Crystal record: Sc2MnIr5B2 (P4/mbm)

The starting structure is Materials Project mp-1208987.

Method
VASP relaxed the atoms and the lattice in PBE, with PBE PAW potentials (B, Sc_sv, Mn_pv, Ir), a 520 eV cutoff, Gaussian smearing of 0.1 eV and 3×3×9 k-points along the computed cell's own vectors. The spins are collinear and spin–orbit coupling is left out, so no moment has an orbital part. An atom's moment is the part within a sphere round it, so the atoms' moments needn't add up to the cell's. In a test, such moments on V to Ni lay typically 0.2 to 0.4 μB from measured ordered moments. In a test, a search of spin orders like the one below ended with antiparallel spins for three in four known antiferromagnets, and with parallel ones for seven in eight ferromagnets.

Computing times, on virtual CPUs of a shared Intel Xeon server
Method | k-points | Work | Runs | Total CPU time
PBE (VASP) | 3×3×9 | 1 cell of 20 atoms, relaxed | 6 | 90 min
A total includes any relaxation, mostly from another method's geometry, and further runs for band edges, spin states, other properties or references, whose cells and meshes can differ.

The PBE formation energy is against the pure elements, each relaxed by the same method, and has no fitted corrections. In a test on known compounds, such values lay typically 0.05 eV per atom from measured enthalpies, and over 0.18 in one case of ten. It doesn't show whether the crystal is stable against other compounds.

Structure
The crystal is tetragonal (P4/mbm). Its 20-atom cell in extended XYZ format, in Å:
20
Lattice="9.3902 0 0 0 9.3902 0 0 0 3.0825" pbc="T T T"
B 1.164 5.859 0
B 8.226 3.531 0
B 5.859 8.226 0
B 3.531 1.164 0
Sc 6.35 1.655 0
Sc 3.04 7.735 0
Sc 1.655 3.04 0
Sc 7.735 6.35 0
Mn 0 0 0
Mn 4.695 4.695 0
Ir 2.036 0.663 1.541
Ir 7.354 8.728 1.541
Ir 0.663 7.354 1.541
Ir 6.731 4.033 1.541
Ir 8.728 2.036 1.541
Ir 2.659 5.358 1.541
Ir 5.358 6.731 1.541
Ir 4.033 2.659 1.541
Ir 4.695 0 1.541
Ir 0 4.695 1.541

Spin moments in μB, in the same order of atoms:
PBE: 0.00 0.00 0.00 0.00 0.00 0.00 0.00 0.00 3.43 −3.43 0.10 0.10 0.10 −0.10 0.10 −0.10 −0.10 −0.10 0.00 0.00

Results
Net spin moment of the 20-atom cell: PBE gives 0.00 μB
Formation energy: PBE gives −0.742 eV/atom
Volume: PBE gives 13.59 Å³ per atom

In PBE the state given has antiparallel spins that cancel, and no gap or one of under 0.1 eV. Its spins started with sizes of 4 μB on Mn. The crystal was first relaxed from a start with parallel spins, and one other pattern of signs was then tried at that geometry. That lay 25 meV per atom of Mn below the first state, so it was relaxed in its turn and is the one given. The first had parallel spins, with a net moment of 7.91 μB for this cell. An order that wasn't tried may lie lower. The relaxation kept the symmetry of the atoms and their starting spins. Any distortions of under 0.02 Å were then averaged out.